Relaxed structures: Hf4ZrTiN6

One point defect at a time was put into Hf4ZrTiN6: N vacancy; Ti-on-Hf antisite (site 1 of 2); N interstitial. The perfect cell has 36 atoms. Its lattice was held, and the atoms relaxed.

Hf4ZrTiN6 (P3), relaxed in r2SCAN:
{"group": "P3", "cell": {"a": 5.405, "c": 5.396}, "sites": [["Hf", "1b", "1/3", "2/3", 0], ["Hf", "3d", 0.3319, 0.0011, 0.5], ["N", "3d", 0.0036, 0.6727, 0.751], ["N", "3d", 0.0036, 0.6728, 0.249], ["Ti", "1a", 0, 0, 0.9999], ["Zr", "1c", "2/3", "1/3", 0]]}

Hf4ZrTiN6 (P3), relaxed in PBEsol:
{"group": "P3", "cell": {"a": 5.374, "c": 5.358}, "sites": [["Hf", "1b", "1/3", "2/3", 0], ["Hf", "3d", 0.3323, 0.3314, 0.5], ["N", "3d", 0.003, 0.3297, 0.2482], ["N", "3d", 0.003, 0.3297, 0.7518], ["Ti", "1a", 0, 0, 0.0001], ["Zr", "1c", "2/3", "1/3", 0]]}

Hf4ZrTiN6 (P3), relaxed in r2SCAN+D3(BJ):
{"group": "P3", "cell": {"a": 5.387, "c": 5.377}, "sites": [["Hf", "1b", "1/3", "2/3", 0], ["Hf", "3d", 0.332, 0.331, 0.5], ["N", "3d", 0.0035, 0.3305, 0.2488], ["N", "3d", 0.0035, 0.3305, 0.7511], ["Ti", "1a", 0, 0, 0.0001], ["Zr", "1c", "2/3", "1/3", 0]]}

A neutral N vacancy in Hf4ZrTiN6 (P3), 36-atom cell, relaxed in r2SCAN:
35
Lattice="5.4051 0 5.3961 -2.7025 4.6809 5.3961 -2.7025 -4.6809 5.3961" pbc="T T T"
N -0.904 1.533 4.05
N -0.904 -1.531 4.071
N 1.777 -0.05 4.051
Ti 0.013 0.024 5.403
Zr 2.708 1.54 5.384
Hf -0.028 3.115 5.401
N 1.775 -0.014 6.734
N -0.873 1.544 6.739
N -0.908 -1.544 6.807
Hf -1.82 -3.162 8.086
Hf 0.918 -1.554 8.089
Hf -1.802 0.022 8.097
Hf 3.612 0.001 8.095
Hf 0.893 1.536 8.087
Hf -1.816 3.122 8.1
N 1.797 -0.006 9.448
N 1.798 3.148 9.426
N 1.854 -3.149 9.453
N -3.654 -0.007 9.454
N -0.873 1.569 9.451
Hf 2.693 -1.562 10.799
Ti 0.029 0.052 10.827
Zr -2.699 1.55 10.801
Zr 2.701 1.564 10.786
Hf 0.005 3.122 10.786
N 1.82 -3.13 12.132
N -0.902 -1.525 12.058
N -3.622 -0.022 12.136
N 1.784 -0.016 12.14
N -0.877 1.553 12.14
N 1.8 3.15 12.135
Hf 0.901 -1.555 13.479
Hf -1.797 0.015 13.482
Hf 0.905 1.555 13.497
Ti 0.002 0.003 16.18

A neutral N vacancy in Hf4ZrTiN6 (P3), 36-atom cell, relaxed in PBEsol:
35
Lattice="5.3736 0 5.3583 -2.6868 4.6537 5.3583 -2.6868 -4.6537 5.3583" pbc="T T T"
N -0.893 -1.519 4.046
N 1.762 -0.036 4.025
N -0.889 1.524 4.025
Ti 0.009 0.016 5.371
Zr 2.694 1.529 5.357
Hf -0.03 3.098 5.371
N 1.762 -0.013 6.684
N -0.871 1.531 6.688
N -0.898 -1.532 6.755
Hf -1.811 -3.145 8.017
Hf 0.918 -1.549 8.021
Hf -1.797 0.024 8.029
Hf 3.588 0.001 8.04
Hf 0.891 1.534 8.029
Hf -1.803 3.102 8.044
N 1.833 -3.131 9.389
N -3.628 -0.009 9.391
N 1.77 -0.008 9.387
N -0.867 1.542 9.389
N 1.793 3.133 9.366
Hf 2.679 -1.552 10.724
Zr -2.683 1.542 10.726
Zr 2.686 1.555 10.709
Hf 0.005 3.104 10.709
Ti 0.033 0.059 10.773
N 1.809 -3.12 12.041
N -0.892 -1.512 11.967
N -3.609 -0.021 12.045
N 1.794 3.134 12.046
N 1.772 -0.01 12.053
N -0.87 1.543 12.052
Hf 0.894 -1.548 13.383
Hf -1.788 0.011 13.385
Hf 0.901 1.548 13.405
Ti 0.001 0.003 16.067

A neutral Ti-on-Hf antisite (site 1 of 2) in Hf4ZrTiN6 (P3), 36-atom cell, relaxed in r2SCAN:
36
Lattice="5.4051 0 5.3961 -2.7025 4.6809 5.3961 -2.7025 -4.6809 5.3961" pbc="T T T"
N -0.884 1.564 4.044
N -0.907 -1.531 4.053
N 1.78 -0.014 4.053
Hf 2.704 -1.56 5.396
Ti 0.002 -0.002 5.4
Zr -2.697 1.567 5.387
Hf -0.009 3.119 5.385
N -0.908 -1.534 6.743
N 1.783 -0.013 6.744
N -0.873 1.546 6.74
Hf -1.822 -3.126 8.095
Hf 0.892 -1.553 8.096
Hf -1.81 0 8.093
Hf 3.619 0.026 8.095
Hf 0.915 1.564 8.094
Hf -1.811 3.128 8.093
N 1.83 -3.136 9.447
N -0.909 -1.532 9.447
N -3.641 -0.039 9.436
N 1.782 -0.012 9.447
N -0.873 1.547 9.447
N 1.822 3.149 9.438
Zr 0.005 -3.112 10.803
Hf 2.694 -1.561 10.804
Ti 0.004 -0.007 10.804
Zr -2.704 1.558 10.79
Ti 2.709 4.668 10.777
N 1.818 -3.116 12.146
N -0.882 -1.531 12.145
N -3.626 -0.015 12.134
N 1.765 -0.036 12.147
N -0.874 1.547 12.137
N 1.797 3.15 12.135
Ti 0.887 -1.541 13.488
Hf -1.774 -0.008 13.489
Hf 0.902 1.527 13.489

A neutral Ti-on-Hf antisite (site 1 of 2) in Hf4ZrTiN6 (P3), 36-atom cell, relaxed in PBEsol:
36
Lattice="5.3736 0 5.3583 -2.6868 4.6537 5.3583 -2.6868 -4.6537 5.3583" pbc="T T T"
N -0.897 -1.52 4.027
N 1.765 -0.011 4.027
N -0.883 1.556 4.016
Hf -0.006 3.101 5.349
Ti 0.001 -0.001 5.362
Zr -2.683 1.556 5.35
N -0.897 -1.523 6.691
N 1.767 -0.011 6.692
N -0.868 1.531 6.688
Hf -1.81 -3.105 8.038
Hf 0.888 -1.546 8.04
Hf -1.801 -0.002 8.037
Hf 3.594 0.024 8.038
Hf 0.91 1.556 8.037
Hf -1.799 3.108 8.036
N 1.819 -3.123 9.387
N -0.898 -1.52 9.387
N -3.626 -0.041 9.371
N 1.766 -0.01 9.387
N -0.868 1.532 9.384
N 1.822 3.133 9.373
Zr 0.005 -3.095 10.727
Hf 2.679 -1.552 10.728
Ti 0.003 -0.006 10.73
Zr -2.689 1.548 10.714
Hf 0.003 3.103 10.715
N -3.61 -0.012 12.045
N -0.869 1.533 12.047
N 1.791 3.134 12.045
N 1.804 -3.098 12.061
N -0.867 -1.519 12.059
N 1.748 -0.037 12.061
Ti 0.885 -1.536 13.395
Hf -1.767 -0.007 13.395
Hf 0.897 1.523 13.395
Ti 0.005 -0.01 16.06

A neutral N interstitial in Hf4ZrTiN6 (P3), 36-atom cell, relaxed in r2SCAN:
37
Lattice="5.4051 0 5.3961 -2.7025 4.6809 5.3961 -2.7025 -4.6809 5.3961" pbc="T T T"
N -0.91 -1.537 4.054
N 1.702 0.022 4.065
N -0.884 1.565 4.052
Hf 2.753 -1.449 5.297
Ti -2.695 -4.66 5.38
Zr 0.026 -3.105 5.427
Hf -2.692 -1.572 5.392
Ti -0.018 0.015 5.369
Zr -2.692 1.566 5.4
Hf -0.016 3.12 5.401
N 1.816 -2.525 6.746
N -0.917 -1.503 6.749
N 1.782 0.046 6.747
N -0.88 1.551 6.751
Hf -1.809 -3.122 8.098
Hf -1.8 0.029 8.108
Hf 3.622 0.013 8.102
Hf 0.892 1.55 8.107
Hf -1.821 3.116 8.111
Hf 0.838 -1.468 8.191
N 1.828 -3.132 9.394
N 1.843 0.007 9.448
N 1.869 3.13 9.449
N -0.965 -1.547 9.461
N -3.631 -0.006 9.45
N -0.882 1.556 9.5
Ti 0.073 -0.1 10.625
Zr -0.006 -3.113 10.786
N 1.825 -3.131 12.123
N -3.64 -0.023 12.148
N 1.806 -0.033 12.128
N -0.82 0.802 12.096
N 1.807 3.172 12.13
N -0.918 -1.639 12.156
Hf 0.901 -1.554 13.486
Hf 0.888 1.549 13.477
Hf -1.853 -0.089 13.606

A neutral N interstitial in Hf4ZrTiN6 (P3), 36-atom cell, relaxed in PBEsol:
37
Lattice="5.3736 0 5.3583 -2.6868 4.6537 5.3583 -2.6868 -4.6537 5.3583" pbc="T T T"
N -0.898 -1.526 4.03
N 1.686 0.026 4.038
N -0.877 1.548 4.028
Ti -2.674 -4.635 5.345
Hf 2.738 -1.439 5.26
Ti -0.014 0.013 5.345
Zr 0.03 -3.088 5.39
Hf -2.674 -1.563 5.353
Zr -2.677 1.557 5.366
Hf -0.013 3.104 5.366
N 1.805 -2.516 6.697
N -0.906 -1.492 6.698
N 1.765 0.042 6.694
N -0.874 1.538 6.702
Hf -1.8 -3.101 8.037
Hf -1.796 0.028 8.05
Hf 3.598 0.011 8.042
Hf 0.891 1.543 8.05
Hf 0.834 -1.457 8.131
Hf -1.812 3.097 8.052
N 1.811 -3.118 9.334
N -0.953 -1.538 9.394
N -3.613 -0.001 9.389
N 1.827 0.012 9.386
N -0.869 1.542 9.436
N 1.862 3.113 9.389
Ti 0.072 -0.107 10.554
Zr -0.007 -3.096 10.71
N 1.814 -3.119 12.032
N 1.789 -0.03 12.039
N -0.82 0.796 12.005
N 1.8 3.157 12.04
N -0.908 -1.617 12.066
N -3.624 -0.02 12.059
Hf 0.896 -1.545 13.388
Hf 0.878 1.543 13.382
Hf -1.845 -0.089 13.512

A neutral N interstitial in Hf4ZrTiN6 (P3), 36-atom cell, relaxed in r2SCAN+D3(BJ):
37
Lattice="5.3872 0 5.3773 -2.6936 4.6655 5.3773 -2.6936 -4.6655 5.3773" pbc="T T T"
N -0.906 -1.531 4.04
N -0.881 1.558 4.038
N 1.693 0.023 4.051
Hf 2.744 -1.444 5.277
Ti -2.686 -4.645 5.36
Zr 0.026 -3.095 5.408
Hf -2.682 -1.567 5.372
Ti -0.018 0.015 5.352
Zr -2.682 1.561 5.381
Hf -0.016 3.11 5.382
N 1.811 -2.517 6.723
N -0.913 -1.497 6.725
N 1.774 0.045 6.722
N -0.877 1.545 6.728
Hf -1.803 -3.111 8.07
Hf -1.795 0.029 8.08
Hf 3.609 0.012 8.073
Hf 0.891 1.545 8.08
Hf -1.815 3.105 8.083
Hf 0.835 -1.463 8.164
N 1.821 -3.123 9.362
N -0.962 -1.542 9.428
N -3.62 -0.005 9.418
N 1.837 0.008 9.415
N 1.865 3.121 9.417
N -0.877 1.549 9.468
Ti 0.073 -0.101 10.587
Zr -0.006 -3.103 10.747
N 1.819 -3.122 12.08
N -0.914 -1.632 12.113
N -3.63 -0.022 12.105
N 1.798 -0.032 12.085
N -0.817 0.797 12.053
N 1.802 3.162 12.087
Hf 0.898 -1.549 13.438
Hf 0.885 1.545 13.43
Hf -1.849 -0.088 13.559
